Relaxed structures: In7GaSe7S

One point defect at a time was put into In7GaSe7S: Se vacancy (site 2 of 7); In vacancy (site 6 of 7); O interstitial. The perfect cell has 32 atoms. Its lattice was held, and the atoms relaxed.

In7GaSe7S (Pm), relaxed in r2SCAN+D3(BJ):
{"group": "Pm", "cell": {"a": 6.877, "b": 3.966, "c": 16.741, "beta": 90.08}, "sites": [["Ga", "1a", 0.6599, 0, 0.0833], ["In", "1a", 0.0028, 0, 0.419], ["In", "1a", 0.0055, 0, 0.5855], ["In", "1a", 0.6609, 0, 0.926], ["In", "1b", 0.167, 0.5, 0.9155], ["In", "1b", 0.1698, 0.5, 0.0806], ["In", "1b", 0.4982, 0.5, 0.5846], ["In", "1b", 0.5008, 0.5, 0.4181], ["S", "1b", 0.169, 0.5, 0.6524], ["Se", "1a", 0.3367, 0, 0.8406], ["Se", "1a", 0.3476, 0, 0.1557], ["Se", "1a", 0.669, 0, 0.6612], ["Se", "1a", 0.6694, 0, 0.3418], ["Se", "1b", 0.1672, 0.5, 0.3408], ["Se", "1b", 0.818, 0.5, 0.148], ["Se", "1b", 0.8249, 0.5, 0.847]]}

In7GaSe7S (Pm), relaxed in rVV10:
{"group": "Pm", "cell": {"a": 7.04, "b": 4.061, "c": 16.567, "beta": 90.05}, "sites": [["Ga", "1a", 0.6608, 0, 0.0855], ["In", "1a", 0.0027, 0, 0.4169], ["In", "1a", 0.006, 0, 0.5881], ["In", "1a", 0.6618, 0, 0.9234], ["In", "1b", 0.1668, 0.5, 0.9129], ["In", "1b", 0.1688, 0.5, 0.0829], ["In", "1b", 0.4977, 0.5, 0.5871], ["In", "1b", 0.5006, 0.5, 0.4159], ["S", "1b", 0.1689, 0.5, 0.6564], ["Se", "1a", 0.3368, 0, 0.8363], ["Se", "1a", 0.3472, 0, 0.1597], ["Se", "1a", 0.6687, 0, 0.6654], ["Se", "1a", 0.6695, 0, 0.3377], ["Se", "1b", 0.1669, 0.5, 0.3368], ["Se", "1b", 0.8181, 0.5, 0.1527], ["Se", "1b", 0.8254, 0.5, 0.8422]]}

A neutral Se vacancy (site 2 of 7) in In7GaSe7S (Pm), 32-atom cell, relaxed in r2SCAN+D3(BJ):
31
Lattice="0 -7.9312 0 6.877 -3.9656 -0.0045 -0.0115 3.9656 16.741" pbc="T T T"
In 2.298 -7.833 1.271
In 2.298 -4.063 1.271
In 5.723 -5.948 1.459
In 6.208 -9.914 1.568
Se 4.593 -7.981 2.645
Se 4.593 -3.915 2.645
Se 1.229 -1.983 2.56
Se 2.237 -3.984 5.615
Se 2.237 0.018 5.615
S 5.693 -5.948 5.785
S 5.699 -1.983 5.776
In 6.811 -7.93 6.91
In 3.426 -5.948 6.916
In 6.811 -3.967 6.91
In 3.414 -1.983 6.877
In 6.83 -7.931 9.698
In 3.406 -5.948 9.702
In 6.83 -3.965 9.698
In 3.399 -1.983 9.678
Se 5.694 -5.948 11.003
Se 2.251 -3.962 10.98
Se 5.684 -1.983 10.993
Se 2.251 -0.003 10.98
Se 4.477 -3.98 14.191
Se 1.207 -1.983 14.226
Se 4.477 0.015 14.191
Se 1.229 1.983 14.324
Ga 2.302 -3.918 15.336
Ga 2.302 -0.047 15.336
In 5.678 -1.983 15.44
In 5.696 -5.948 15.529

A neutral Se vacancy (site 2 of 7) in In7GaSe7S (Pm), 32-atom cell, relaxed in rVV10:
31
Lattice="0 -8.1222 0 7.04 -4.0611 -0.0027 -0.0075 4.0611 16.5669" pbc="T T T"
In 2.467 -8.161 1.215
In 2.467 -4.022 1.215
In 5.842 -6.092 1.473
In 6.527 -10.153 1.811
Se 1.249 -2.031 2.599
Se 4.701 -8.155 2.72
Se 4.701 -4.028 2.72
Se 2.291 -4.084 5.485
Se 2.291 0.022 5.485
S 5.836 -6.092 5.665
S 5.842 -2.031 5.651
In 6.974 -8.12 6.804
In 3.516 -6.092 6.804
In 6.974 -4.064 6.804
In 3.501 -2.031 6.76
In 6.983 -8.123 9.641
In 3.487 -6.092 9.643
In 6.983 -4.06 9.641
In 3.478 -2.031 9.616
Se 2.299 -4.057 10.933
Se 2.299 -0.004 10.933
Se 5.826 -6.092 10.97
Se 5.813 -2.031 10.957
Se 4.579 -4.089 13.948
Se 4.579 0.028 13.948
Se 1.148 -2.031 14.035
Se 1.226 2.031 14.085
Ga 2.346 -3.994 15.05
Ga 2.346 -0.067 15.05
In 5.77 -2.031 15.221
In 5.726 -6.092 15.521

A neutral In vacancy (site 6 of 7) in In7GaSe7S (Pm), 32-atom cell, relaxed in r2SCAN+D3(BJ):
31
Lattice="0 -7.9312 0 6.877 -3.9656 -0.0045 -0.0115 3.9656 16.741" pbc="T T T"
In 6.367 -9.914 0.913
In 5.962 -5.948 1.137
In 2.545 -8.048 1.228
In 2.545 -3.849 1.228
Se 4.97 -8.114 2.251
Se 4.97 -3.783 2.251
Se 1.581 -5.948 2.525
Se 1.289 -1.983 2.601
Se 2.278 -3.967 5.707
Se 2.278 0.001 5.707
S 5.692 -5.948 5.842
S 5.699 -1.983 5.846
In 6.826 -7.93 6.962
In 3.438 -5.948 7.011
In 6.826 -3.967 6.962
In 3.441 -1.983 7.001
In 6.825 -7.926 9.761
In 3.403 -5.948 9.808
In 6.825 -3.971 9.761
In 3.393 -1.983 9.794
Se 5.699 -5.948 11.089
Se 2.231 -3.962 11.074
Se 5.691 -1.983 11.066
Se 2.231 -0.003 11.074
Se 4.176 -4.058 14.226
Se 4.176 0.092 14.226
Se 1.008 1.983 14.286
In 5.359 -1.983 15.132
Se 0.518 -1.983 15.179
Ga 2.118 -4 15.388
Ga 2.118 0.034 15.388

A neutral In vacancy (site 6 of 7) in In7GaSe7S (Pm), 32-atom cell, relaxed in rVV10:
31
Lattice="0 -8.1222 0 7.04 -4.0611 -0.0027 -0.0075 4.0611 16.5669" pbc="T T T"
In 6.492 -10.153 0.957
In 6.083 -6.092 1.164
In 2.607 -8.237 1.264
In 2.607 -3.947 1.264
Se 5.078 -8.302 2.329
Se 5.078 -3.881 2.329
Se 1.603 -6.092 2.58
Se 1.311 -2.031 2.642
Se 2.341 -4.062 5.566
Se 2.341 0.001 5.566
S 5.83 -6.092 5.7
S 5.841 -2.031 5.707
In 6.988 -8.119 6.835
In 6.988 -4.064 6.835
In 3.529 -6.092 6.89
In 3.532 -2.031 6.877
In 6.99 -8.113 9.69
In 3.49 -6.092 9.74
In 6.99 -4.071 9.69
In 3.476 -2.031 9.722
Se 5.837 -6.092 11.05
Se 2.286 -4.057 11.023
Se 5.828 -2.031 11.008
Se 2.286 -0.004 11.023
Se 4.297 -4.163 14.012
Se 4.297 0.102 14.012
Se 1.05 2.031 14.059
In 5.508 -2.031 14.931
Se 0.507 -2.031 14.973
Ga 2.178 -4.087 15.194
Ga 2.178 0.026 15.194

A neutral O interstitial in In7GaSe7S (Pm), 32-atom cell, relaxed in r2SCAN+D3(BJ):
33
Lattice="0 -7.9312 0 6.877 -3.9656 -0.0045 -0.0115 3.9656 16.741" pbc="T T T"
In 2.261 -7.931 1.152
In 5.633 -9.976 1.338
In 5.633 -5.887 1.338
In 2.304 -3.966 1.818
Se 4.507 -7.931 2.545
Se 1.07 -6.067 2.617
Se 1.07 -1.864 2.617
Se 4.681 -3.966 2.865
Se 2.26 -3.966 5.647
Se 2.287 0 5.621
S 5.708 -5.964 5.78
S 5.708 -1.967 5.78
In 6.826 -7.931 6.923
In 3.447 -5.953 6.915
In 6.838 -3.966 6.862
In 3.447 -1.979 6.915
In 6.856 -3.966 9.639
In 6.855 -7.931 9.7
In 3.428 -5.942 9.693
In 3.428 -1.99 9.693
Se 5.725 -5.928 10.971
Se 2.273 -3.966 10.982
Se 5.725 -2.004 10.971
Se 2.261 0 10.953
Se 4.578 0 13.833
Se 4.456 -3.966 14.124
Se 1.192 -2.006 14.148
Se 1.192 2.006 14.148
Ga 2.391 0 14.955
In 5.647 -6.014 15.312
Ga 2.278 -3.966 15.264
In 5.647 -1.917 15.312
O 2.895 0 16.651

A neutral O interstitial in In7GaSe7S (Pm), 32-atom cell, relaxed in rVV10:
33
Lattice="0 -8.1222 0 7.04 -4.0611 -0.0027 -0.0075 4.0611 16.5669" pbc="T T T"
In 2.322 -8.122 1.182
In 5.76 -10.21 1.361
In 5.76 -6.035 1.361
In 2.359 -4.061 1.831
Se 4.616 -8.122 2.6
Se 1.093 -6.206 2.649
Se 1.093 -1.917 2.649
Se 4.79 -4.061 2.904
Se 2.343 -8.122 5.493
Se 2.311 -4.061 5.539
S 5.842 -6.11 5.659
S 5.842 -2.012 5.659
In 6.996 -4.061 6.745
In 6.978 -8.122 6.819
In 3.532 -6.1 6.809
In 3.532 -2.023 6.809
In 7.013 -8.122 9.642
In 3.511 -6.084 9.634
In 7.015 -4.061 9.567
In 3.511 -2.038 9.634
Se 5.863 -6.065 10.927
Se 2.324 -4.061 10.935
Se 5.863 -2.057 10.927
Se 2.309 0 10.899
Se 4.688 0 13.614
Se 4.562 -4.061 13.899
Se 1.225 -2.05 13.938
Se 1.225 2.05 13.938
Ga 2.453 0 14.769
In 5.78 -6.154 15.113
Ga 2.337 -4.061 15.075
In 5.78 -1.969 15.113
O 3.045 0 16.477
